Relaxed structures: SiSn

Films of SiSn with (110) faces were cut to different thicknesses. Hydrogen caps every broken bond. The in-plane lattice was held at the bulk's, and all atoms relaxed.

The (110) surface of SiSn (F-43m), 4.3 Å film, hydrogen-capped, relaxed in PBE (VASP):
8
Lattice="6.0668 0 0 0 4.2899 0 0 0 18.0031" pbc="T T F"
H 0.533 0 6.536
H 3.873 2.145 6.752
Sn 1.532 0 7.954
Si 3.001 2.145 7.977
Si 6.035 0 10.026
Sn 4.565 2.145 10.05
H 0.839 0 11.251
H 3.566 2.145 11.467

The (110) surface of SiSn (F-43m), 6.4 Å film, hydrogen-capped, relaxed in PBE (VASP):
10
Lattice="6.0668 0 0 0 4.2899 0 0 0 20.1484" pbc="T T F"
H 0.522 0 6.55
H 3.873 2.145 6.746
Sn 1.531 0 7.962
Si 3.008 2.145 7.976
Si 0.001 0 10.074
Sn 4.559 2.145 10.074
Sn 1.531 0 12.186
Si 3.008 2.145 12.172
H 3.873 2.145 13.402
H 0.522 0 13.599

The (110) surface of SiSn (F-43m), 8.6 Å film, hydrogen-capped, relaxed in PBE (VASP):
12
Lattice="6.0668 0 0 0 4.2899 0 0 0 22.2937" pbc="T T F"
H 0.523 0 6.548
H 3.873 2.145 6.75
Sn 1.53 0 7.963
Si 3.006 2.145 7.979
Si 0.002 0 10.078
Sn 4.555 2.145 10.082
Sn 1.522 0 12.211
Si 3.035 2.145 12.216
Si 6.039 0 14.315
Sn 4.564 2.145 14.331
H 0.84 0 15.544
H 3.556 2.145 15.746

The (110) surface of SiSn (F-43m), 10.7 Å film, hydrogen-capped, relaxed in PBE (VASP):
14
Lattice="6.0668 0 0 0 4.2899 0 0 0 24.439" pbc="T T F"
H 0.521 0 6.549
H 3.873 2.145 6.748
Sn 1.53 0 7.963
Si 3.006 2.145 7.978
Si 0.001 0 10.08
Sn 4.555 2.145 10.083
Sn 1.519 0 12.22
Si 3.037 2.145 12.22
Si 0.001 0 14.359
Sn 4.555 2.145 14.356
Sn 1.53 0 16.476
Si 3.006 2.145 16.461
H 3.873 2.145 17.691
H 0.521 0 17.89
